Relaxed structures: Ba3Zr2O7

In Ba3Zr2O7, every Zr atom was replaced by V or Sn. Each began in the structure of Ba3Zr2O7, and the atoms and the lattice relaxed within its symmetry.

Ba3Zr2O7 (I4/mmm), relaxed in PBE (our DFT code):
{"group": "I4/mmm", "cell": {"a": 4.228, "c": 21.934}, "sites": [["Ba", "2a", 0, 0, 0], ["Ba", "4e", 0, 0, 0.186], ["O", "2b", 0, 0, 0.5], ["O", "4e", 0, 0, 0.3067], ["O", "8g", 0, 0.5, 0.0964], ["Zr", "4e", 0, 0, 0.4025]]}

Ba3Zr2O7 (I4/mmm), relaxed in optB88-vdW (VASP):
{"group": "I4/mmm", "cell": {"a": 4.211, "c": 21.876}, "sites": [["Ba", "2a", 0, 0, 0], ["Ba", "4e", 0, 0, 0.1862], ["O", "2b", 0, 0, 0.5], ["O", "4e", 0, 0, 0.3063], ["O", "8g", 0, 0.5, 0.0962], ["Zr", "4e", 0, 0, 0.4026]]}

Ba3Zr2O7 (I4/mmm), relaxed in LDA (SIESTA):
{"group": "I4/mmm", "cell": {"a": 4.15, "c": 21.552}, "sites": [["Ba", "2a", 0, 0, 0], ["Ba", "4e", 0, 0, 0.1858], ["O", "2b", 0, 0, 0.5], ["O", "4e", 0, 0, 0.3062], ["O", "8g", 0, 0.5, 0.0961], ["Zr", "4e", 0, 0, 0.4026]]}

Ba3Sn2O7 (I4/mmm), relaxed in PBE (our DFT code):
{"group": "I4/mmm", "cell": {"a": 4.198, "c": 21.671}, "sites": [["Ba", "2a", 0, 0, 0], ["Ba", "4e", 0, 0, 0.1851], ["O", "2b", 0, 0, 0.5], ["O", "4e", 0, 0, 0.3073], ["O", "8g", 0, 0.5, 0.0957], ["Sn", "4e", 0, 0, 0.4033]]}

Ba3Sn2O7 (I4/mmm), relaxed in optB88-vdW (VASP):
{"group": "I4/mmm", "cell": {"a": 4.178, "c": 21.619}, "sites": [["Ba", "2a", 0, 0, 0], ["Ba", "4e", 0, 0, 0.1854], ["O", "2b", 0, 0, 0.5], ["O", "4e", 0, 0, 0.3069], ["O", "8g", 0, 0.5, 0.0955], ["Sn", "4e", 0, 0, 0.4033]]}

Ba3Sn2O7 (I4/mmm), relaxed in LDA (SIESTA):
{"group": "I4/mmm", "cell": {"a": 4.124, "c": 21.296}, "sites": [["Ba", "2a", 0, 0, 0], ["Ba", "4e", 0, 0, 0.1852], ["O", "2b", 0, 0, 0.5], ["O", "4e", 0, 0, 0.3063], ["O", "8g", 0, 0.5, 0.0955], ["Sn", "4e", 0, 0, 0.403]]}

Ba3V2O7 (I4/mmm), held on the lattice of Ba3Zr2O7, spin-polarized, relaxed in PBE (our DFT code):
{"group": "I4/mmm", "cell": {"a": 4.228, "c": 21.934}, "sites": [["Ba", "2a", 0, 0, 0], ["Ba", "4e", 0, 0, 0.1678], ["O", "2b", 0, 0, 0.5], ["O", "4e", 0, 0, 0.3269], ["O", "8g", 0, 0.5, 0.0891], ["V", "4e", 0, 0, 0.4105]]}
